Computed properties of NbHf3O8 (R-3)

This crystal was derived from NbRu3O8 (R-3; itself made from RuO2 by substitution) by replacing Ru by Hf.

We optimised the atoms and lattice with plane-wave PBE in Quantum ESPRESSO, keeping the symmetry. For comparison we relaxed it with the machine-learned potential MACE-MPA-0.

Computing times, on virtual CPUs of a shared server
Method | k-points | One run
PBE (Quantum ESPRESSO) | 7×7×7 | 1.8 min on 8 CPUs
MACE-MPA-0 | n/a | under 1 s on 1 CPU
One run is the wall time to compute the 12-atom cell from scratch, at fixed geometry with those k-points, plus any analysis of its bands, orbitals and charges, which differs between methods.

A machine-learned potential finds that this structure, once disturbed, distorts and gains at least 110 meV per atom.

Formation energy (eV/atom): PBE gives −3.074
Volume per atom (Å³): PBE gives 11.47, MACE-MPA-0 gives 11.40
Bulk modulus (GPa): MACE-MPA-0 gives 238

It has no band gap in PBE, and the states at the Fermi level are mainly Nb d.

At 0 K, MACE-MPA-0 finds it unstable, with imaginary vibration at the zone centre (down to 107i cm⁻¹).

The crystal is trigonal (R-3). Its primitive cell in POSCAR format:
NbHf3O8
1.0
2.0996 3.0057 -3.6366
-4.1992 3.0057 0
2.0996 3.0057 3.6366
O Nb Hf
8 1 3
Direct
0.1696 0.6614 0.3349
0.839 0.839 0.839
0.3349 0.1696 0.6614
0.6614 0.3349 0.1696
0.3386 0.6651 0.8304
0.6651 0.8304 0.3386
0.161 0.161 0.161
0.8304 0.3386 0.6651
0.5 0.5 0.5
0.5 0 0
0 0.5 0
0 0 0.5